Relaxed structures: InGaAlAs3

Films of InGaAlAs3 with (11-20) faces were cut to different thicknesses. Each has the bulk's composition, and bare surfaces. Indices refer to the conventional cell of the ordered crystal (P3m1). The in-plane lattice was held at the bulk's, and all atoms relaxed.

InGaAlAs3 (P3m1), relaxed in HSE06 (VASP):
{"group": "P3m1", "cell": {"a": 4.114, "c": 10.095}, "sites": [["Al", "1b", "1/3", "2/3", 0.4223], ["As", "1a", 0, 0, 0.9864], ["As", "1b", "1/3", "2/3", 0.6661], ["As", "1c", "2/3", "1/3", 0.3465], ["Ga", "1a", 0, 0, 0.7438], ["In", "1c", "2/3", "1/3", 0.0849]]}

The (11-20) surface of InGaAlAs3 (P3m1), 4.1 Å film, relaxed in HSE06 (VASP):
12
Lattice="10.0947 0 0 0 7.1263 0 0 0 15.0543" pbc="T T F"
As 0.259 3.699 6.108
As 6.75 6.185 6.332
As 3.471 1.346 6.351
Ga 2.423 3.389 7.181
In 9.168 5.731 7.236
Al 5.69 1.029 7.293
In 9.168 2.168 7.819
Al 5.69 4.592 7.762
Ga 2.423 6.952 7.873
As 6.75 2.622 8.723
As 3.471 4.909 8.703
As 0.259 0.136 8.946

The (11-20) surface of InGaAlAs3 (P3m1), 4.1 Å film, relaxed in r2SCAN (VASP):
12
Lattice="10.0862 0 0 0 7.1251 0 0 0 15.0543" pbc="T T F"
As 0.262 3.697 6.097
As 6.745 6.187 6.335
As 3.462 1.342 6.36
Ga 2.418 3.389 7.172
In 9.167 5.73 7.235
Al 5.684 1.03 7.294
In 9.167 2.167 7.819
Al 5.684 4.592 7.761
Ga 2.418 6.952 7.882
As 6.745 2.624 8.719
As 3.462 4.905 8.694
As 0.262 0.134 8.957

The (11-20) surface of InGaAlAs3 (P3m1), 6.2 Å film, relaxed in HSE06 (VASP):
18
Lattice="10.0947 0 0 0 7.1263 0 0 0 17.1086" pbc="T T F"
As 0.132 3.488 6.133
As 3.372 1.194 6.34
As 6.563 5.962 6.34
In 9.139 5.765 6.767
Ga 2.437 3.382 6.898
Al 5.708 1.022 6.961
As 0.25 0.134 8.554
Ga 2.73 0.192 8.554
As 6.755 2.584 8.554
In 9.44 2.592 8.554
As 3.456 4.908 8.554
Al 5.946 4.974 8.554
Al 5.708 1.022 10.147
Ga 2.437 3.382 10.211
In 9.139 5.765 10.342
As 3.372 1.194 10.769
As 6.563 5.962 10.768
As 0.132 3.488 10.976

The (11-20) surface of InGaAlAs3 (P3m1), 6.2 Å film, relaxed in r2SCAN (VASP):
18
Lattice="10.0862 0 0 0 7.1251 0 0 0 17.1086" pbc="T T F"
As 0.138 3.486 6.124
As 3.366 1.197 6.34
As 6.553 5.957 6.339
In 9.133 5.765 6.763
Ga 2.434 3.382 6.895
Al 5.703 1.02 6.958
As 0.254 0.137 8.554
Ga 2.729 0.194 8.554
As 6.748 2.58 8.554
In 9.438 2.599 8.554
As 3.448 4.907 8.554
Al 5.94 4.97 8.554
Al 5.703 1.02 10.151
Ga 2.434 3.382 10.213
In 9.133 5.765 10.346
As 3.366 1.197 10.769
As 6.553 5.957 10.769
As 0.138 3.486 10.985

The (11-20) surface of InGaAlAs3 (P3m1), 8.2 Å film, relaxed in HSE06 (VASP):
24
Lattice="10.0947 0 0 0 7.1263 0 0 0 19.1629" pbc="T T F"
As 0.163 3.511 6.055
As 6.567 5.962 6.34
As 3.353 1.183 6.362
In 9.117 5.701 6.876
Ga 2.408 3.348 7.001
Al 5.652 0.962 7.096
In 9.353 2.497 8.333
Ga 2.65 0.106 8.473
Al 5.917 4.893 8.455
As 0.194 0.083 8.618
As 6.706 2.524 8.624
As 3.442 4.862 8.615
As 3.442 1.299 10.548
As 0.194 3.646 10.545
As 6.706 6.087 10.539
Al 5.917 1.33 10.707
Ga 2.65 3.669 10.69
In 9.353 6.06 10.83
Al 5.652 4.525 12.067
Ga 2.408 6.911 12.161
In 9.117 2.138 12.287
As 6.567 2.399 12.823
As 3.353 4.746 12.801
As 0.163 7.074 13.108

The (11-20) surface of InGaAlAs3 (P3m1), 8.2 Å film, relaxed in r2SCAN (VASP):
24
Lattice="10.0862 0 0 0 7.1251 0 0 0 19.1629" pbc="T T F"
As 0.172 3.509 6.039
As 6.556 5.961 6.336
As 3.341 1.181 6.365
In 9.114 5.703 6.859
Ga 2.405 3.345 6.996
Al 5.646 0.965 7.08
In 9.349 2.502 8.325
Ga 2.648 0.101 8.477
Al 5.914 4.893 8.455
As 0.197 0.084 8.615
As 6.696 2.523 8.616
As 3.437 4.858 8.61
As 0.197 3.646 10.548
As 6.696 6.086 10.547
As 3.437 1.295 10.553
Al 5.914 1.331 10.708
Ga 2.648 3.664 10.686
In 9.349 6.065 10.838
Al 5.646 4.527 12.082
Ga 2.405 6.908 12.167
In 9.114 2.141 12.304
As 6.556 2.399 12.827
As 3.341 4.744 12.798
As 0.172 7.071 13.124

The (11-20) surface of InGaAlAs3 (P3m1), 10.3 Å film, relaxed in HSE06 (VASP):
30
Lattice="10.0947 0 0 0 7.1263 0 0 0 21.2171" pbc="T T F"
As 0.139 3.455 6.056
As 3.342 1.16 6.384
As 6.529 5.925 6.373
In 9.096 5.666 6.795
Ga 2.387 3.329 6.982
Al 5.644 0.947 7.083
In 9.358 2.49 8.382
As 0.202 0.074 8.491
Ga 2.661 0.102 8.522
Al 5.891 4.877 8.513
As 6.711 2.519 8.591
As 3.42 4.85 8.594
As 3.43 1.261 10.609
Al 5.918 1.293 10.609
As 0.153 3.603 10.609
Ga 2.614 3.633 10.609
As 6.635 6.025 10.609
In 9.294 6.039 10.609
As 6.711 2.519 12.626
As 3.42 4.85 12.623
As 0.202 0.074 12.726
Ga 2.661 0.102 12.695
Al 5.891 4.877 12.704
In 9.358 2.49 12.835
Al 5.644 0.947 14.134
Ga 2.387 3.329 14.235
In 9.096 5.666 14.422
As 3.342 1.16 14.833
As 6.529 5.925 14.844
As 0.139 3.455 15.161

The (11-20) surface of InGaAlAs3 (P3m1), 10.3 Å film, relaxed in r2SCAN (VASP):
30
Lattice="10.0862 0 0 0 7.1251 0 0 0 21.2171" pbc="T T F"
As 0.147 3.454 6.045
As 3.333 1.16 6.388
As 6.52 5.923 6.371
In 9.092 5.666 6.787
Ga 2.385 3.327 6.983
Al 5.638 0.945 7.074
In 9.354 2.494 8.378
As 0.206 0.075 8.489
Ga 2.659 0.1 8.528
Al 5.885 4.874 8.512
As 6.702 2.516 8.587
As 3.415 4.848 8.594
As 3.428 1.265 10.609
Al 5.916 1.293 10.609
As 0.155 3.606 10.609
Ga 2.608 3.634 10.609
As 6.623 6.022 10.609
In 9.284 6.042 10.609
As 6.702 2.516 12.63
As 3.415 4.848 12.623
As 0.206 0.075 12.729
Ga 2.659 0.1 12.689
Al 5.885 4.874 12.705
In 9.354 2.494 12.839
Al 5.638 0.945 14.143
Ga 2.385 3.327 14.235
In 9.092 5.666 14.43
As 3.333 1.16 14.829
As 6.52 5.923 14.846
As 0.147 3.454 15.172
